Zn2V3O8 (P31c)

The starting structure is Materials Project mp-1042834.

Method
VASP relaxed the atoms and the lattice in PBE+U, with PBE PAW potentials (O, V_pv, Zn), a 520 eV cutoff, Gaussian smearing of 0.05 eV, U = 3.25 eV on V d and 5×5×3 k-points along the computed cell's own vectors. r2SCAN was run once at that geometry, with no U, from the same starting spins. The spins are collinear and spin–orbit coupling is left out, so no moment has an orbital part. An atom's moment is the part within a sphere round it, so the atoms' moments needn't add up to the cell's. In a test, such moments on V to Ni lay typically 0.2 to 0.4 μB from measured ordered moments. In a test, a search of spin orders like the one below ended with antiparallel spins for three in four known antiferromagnets, and with parallel ones for seven in eight ferromagnets.

Computing times, on virtual CPUs of a shared server
Method | k-points | Work | Runs | Total CPU time
PBE+U (VASP) | 5×5×3 | 1 cell of 26 atoms, relaxed | 4 | 2.8 h
r2SCAN (VASP) | 5×5×3 | 1 cell of 26 atoms, fixed geometry | 1 | 50 min
A total includes any relaxation, mostly from another method's geometry, and further runs for band edges, spin states, other properties or references, whose cells and meshes can differ.

The PBE+U formation energy is against the pure elements, each relaxed by the same method but with no U on V. It includes the fitted corrections of Wang et al. (2021) that the Materials Project uses: −0.687 eV for each O and −1.700 eV for each V. In a test on known compounds, such values lay typically 0.05 eV per atom from measured enthalpies, and over 0.18 in one case of ten. It doesn't show whether the crystal is stable against other compounds.

Structure
The crystal is trigonal (P31c). Its 26-atom cell in POSCAR format:
Zn2V3O8
1.0
5.9249 0 0
-2.9624 5.1311 0
0 0 9.5385
O V Zn
16 6 4
Direct
0 0 0.3524
0 0 0.8524
0.3333 0.6667 0.1332
0.6667 0.3333 0.6332
0.853 0.1769 0.145
0.6761 0.8231 0.645
0.147 0.3239 0.645
0.8231 0.6761 0.145
0.3239 0.147 0.145
0.1769 0.853 0.645
0.5058 0.4703 0.8633
0.0354 0.5297 0.3633
0.4942 0.9646 0.3633
0.5297 0.0354 0.8633
0.9646 0.4942 0.8633
0.4703 0.5058 0.3633
0.8371 0.1621 0.7438
0.8379 0.675 0.7438
0.325 0.1629 0.7438
0.675 0.8379 0.2438
0.1629 0.325 0.2438
0.1621 0.8371 0.2438
0.6667 0.3333 0.0284
0.3333 0.6667 0.5284
0.6667 0.3333 0.4233
0.3333 0.6667 0.9233

Spin moments in μB, in the same order of atoms:
PBE+U: 0.01 0.01 0.00 0.00 −0.05 −0.05 −0.05 −0.05 −0.05 −0.05 −0.02 −0.02 −0.02 −0.02 −0.02 −0.02 1.03 1.03 1.03 1.03 1.03 1.03 0.00 0.00 0.00 0.00
r2SCAN: 0.02 0.02 0.01 0.01 −0.06 −0.06 −0.06 −0.06 −0.06 −0.06 −0.02 −0.02 −0.02 −0.02 −0.02 −0.02 1.01 1.01 1.01 1.01 1.01 1.01 0.00 0.00 0.01 0.01

Results
Net spin moment of the 26-atom cell: PBE+U gives 6.00 μB, r2SCAN gives 6.00 μB
Formation energy: PBE+U gives −2.249 eV/atom
Volume: PBE+U gives 11.15 Å³ per atom

In PBE+U the state given has parallel spins, and a gap at the computed k-points. Its spins started with sizes of 3 μB on V. The crystal was first relaxed from a start with parallel spins, and two other patterns of signs were then tried at that geometry. The first state is the one given. The nearest other had antiparallel spins that cancel, and lay within 1 meV per atom of V of it, above or below. So small a difference leaves the true order open. The relaxation kept the symmetry of the atoms and their starting spins. Any distortions of under 0.02 Å were then averaged out.